Relaxed structures: PtPdGe2

Films of PtPdGe2 with (010) faces were cut to different thicknesses. Each has the bulk's composition, and bare surfaces. Indices refer to the conventional cell of the ordered crystal (Pmn21). The in-plane lattice was held at the bulk's, and all atoms relaxed.

The (010) surface of PtPdGe2 (Pmn21), 5.8 Å film, relaxed in PBE (Quantum ESPRESSO):
8
Lattice="6.2347 0 0 0 3.6942 0 0 0 18.0483" pbc="T T F"
Ge 0.561 1.847 6.581
Pd 4.329 1.847 7.527
Pt 1.898 0 7.609
Ge 5.68 0 8.635
Ge 2.563 1.847 9.414
Pt 5.016 1.847 10.439
Pd 1.212 0 10.522
Ge 3.679 0 11.468

The (010) surface of PtPdGe2 (Pmn21), 11.6 Å film, relaxed in PBE (Quantum ESPRESSO):
16
Lattice="6.2347 0 0 0 3.6942 0 0 0 23.8614" pbc="T T F"
Ge 0.615 1.847 6.564
Pt 1.946 0 7.611
Pd 4.371 1.847 7.589
Ge 5.711 0 8.596
Ge 2.555 1.847 9.348
Pd 1.125 0 10.546
Pt 5.027 1.847 10.475
Ge 3.589 0 11.488
Ge 0.471 1.847 12.373
Pd 4.242 1.847 13.315
Pt 1.909 0 13.387
Ge 5.672 0 14.514
Ge 2.594 1.847 15.265
Pd 1.254 0 16.273
Pt 5.063 1.847 16.25
Ge 3.732 0 17.297

The (010) surface of PtPdGe2 (Pmn21), 17.4 Å film, relaxed in PBE (Quantum ESPRESSO):
24
Lattice="6.2347 0 0 0 3.6942 0 0 0 29.6745" pbc="T T F"
Ge 0.608 1.847 6.546
Pt 1.941 0 7.587
Pd 4.382 1.847 7.587
Ge 5.717 0 8.594
Ge 2.558 1.847 9.319
Pd 1.132 0 10.535
Pt 5.027 1.847 10.505
Ge 3.591 0 11.493
Ge 0.518 1.847 12.332
Pt 1.929 0 13.411
Pd 4.304 1.847 13.36
Ge 5.702 0 14.481
Ge 2.584 1.847 15.193
Pd 1.186 0 16.314
Pt 5.046 1.847 16.264
Ge 3.635 0 17.343
Ge 0.474 1.847 18.182
Pd 4.249 1.847 19.139
Pt 1.91 0 19.169
Ge 5.675 0 20.355
Ge 2.6 1.847 21.08
Pd 1.265 0 22.087
Pt 5.058 1.847 22.087
Ge 3.725 0 23.129
